VWCr2 (Fm-3m)

The starting structure is a calculated one from the Alexandria database (agm002748235).

How was it computed?
We optimised the atoms and lattice with plane-wave r2SCAN in VASP, keeping the symmetry. For comparison we relaxed it with PBEsol (VASP) and the machine-learned potential MACE-MPA-0.

Computing times, on virtual CPUs of a shared Intel Xeon server
Method | k-points | One run
r2SCAN (VASP) | 11×11×11 | 74 s on 1 CPU
PBEsol (VASP) | 11×11×11 | 38 s on 1 CPU
MVS (VASP) | 11×11×11 | 93 s on 1 CPU
r2SCAN+rVV10 (VASP) | 11×11×11 | 1.9 min on 1 CPU
MACE-MPA-0 | n/a | under 1 s on 1 CPU
One run is the wall time to compute the 4-atom cell from scratch, at fixed geometry with those k-points, plus any analysis of its bands, orbitals and charges, which differs between methods.

The properties listed below are for a state with no moment on Cr. The Fermi velocity is from interpolated bands, which at times puts it 10 to 20% too low. The density of states is a broadened average over interpolated bands, and can be 20% or more from the value at the Fermi level itself.

Where are the atoms?
data_VWCr2
_symmetry_space_group_name_H-M 'Fm-3m'
_symmetry_Int_Tables_number 225
_cell_length_a 5.915
_cell_length_b 5.915
_cell_length_c 5.915
_cell_angle_alpha 90
_cell_angle_beta 90
_cell_angle_gamma 90
loop_
_atom_site_label
_atom_site_fract_x
_atom_site_fract_y
_atom_site_fract_z
V1 0 0 0
Cr1 0.25 0.25 0.25
W1 0 0 0.5

What does the calculation predict?
Property | r2SCAN | PBEsol | MACE-MPA-0
Formation energy (eV/atom) | 0.068 | −0.063 | −0.071
Volume per atom (Å³) | 12.93 | 12.72 | 13.27
Bulk modulus (GPa) | n/a | 273 | 321
Density of states at E_F (states/eV per atom) | 0.54 | 0.56 | n/a
Shear modulus (GPa) | n/a | 115 | 101
Debye temperature from elasticity (K) | n/a | 461 | 438
Highest phonon at Γ (cm⁻¹) | n/a | 314 | 317
Mean Fermi velocity (10⁵ m/s) | 5.2 | 5.2 | n/a

It has no band gap in r2SCAN, and the states at the Fermi level are mainly Cr d.

What is known of its stability?
At 0 K, PBEsol finds no imaginary vibration at the zone centre. In r2SCAN it is unstable against its elements.